Computed properties of ZrGeO4 (Cm)

This crystal was derived from TiGeO4 (Cm; itself made from TiO2 by substitution) by replacing Ti by Zr.

How was it computed?
Structure relaxed by r2SCAN in the program VASP. Also run on that structure: G0W0@PBEsol (VASP). Relaxed separately: PBEsol (GPAW).

Computing times, on virtual CPUs of a shared AMD EPYC server
Method | k-points | One run
r2SCAN (VASP) | 8×8×4 | not given
PBEsol (GPAW) | 8×8×4 | 4.7 min on 8 CPUs
LAK (VASP) | 8×8×4 | not given
HSE06 (VASP) | 4×4×3 | not given
DD-r2SCANH (VASP) | 4×4×3 | not given
G0W0@PBEsol (VASP) | 4×4×2 | not given
One run is the wall time to compute the 12-atom cell from scratch, at fixed geometry with those k-points, plus any analysis of its bands, orbitals and charges, which differs between methods. One run of DD-r2SCANH (VASP) leaves out the run for its permittivity.

The G0W0@PBEsol gap is rough, as its basis and k-mesh aren't fully converged.

Where are the atoms?
The crystal is monoclinic, Cm (No. 8), with a = 12.367 Å, b = 3.801 Å, c = 6.945 Å, β = 107.0°. Its sites are O 2a (0.0452, 0, 0.377), 2a (0.6563, 0, 0.707), 2a (0.1193, 0, 0.006), 2a (0.9257, 0, 0.638), 2a (0.7506, 0, 0.310), 2a (0.8720, 0, 0.000), 2a (0.2678, 0, 0.659), 2a (0.3703, 0, 0.290); Zr 2a (0.0942, 0, 0.715), 2a (0.1927, 0, 0.291); Ge 2a (0.8118, 0, 0.743), 2a (0.8942, 0, 0.263).

What is known of its stability?
At 0 K, the machine-learned potential MACE-MPA-0 finds it unstable, with imaginary vibration at the zone centre (down to 64i cm⁻¹).

What does the calculation predict?
Band gap (eV): r2SCAN gives 3.64, G0W0@PBEsol gives 4.95, PBEsol gives 2.75
Formation energy (eV/atom): r2SCAN gives −2.646, PBEsol gives −2.474
Volume per atom (Å³): r2SCAN gives 13.01, PBEsol gives 12.86
Harmonic-mean electron mass (m_e): r2SCAN gives 0.607, PBEsol gives 0.596

In r2SCAN the gap is indirect; the valence edge is mainly O p; the conduction edge is mainly Ge s, O p and O s.

What has been measured?
A sample of this composition has been made, with a cell that fits I41/amd (Hirano et al., 2002).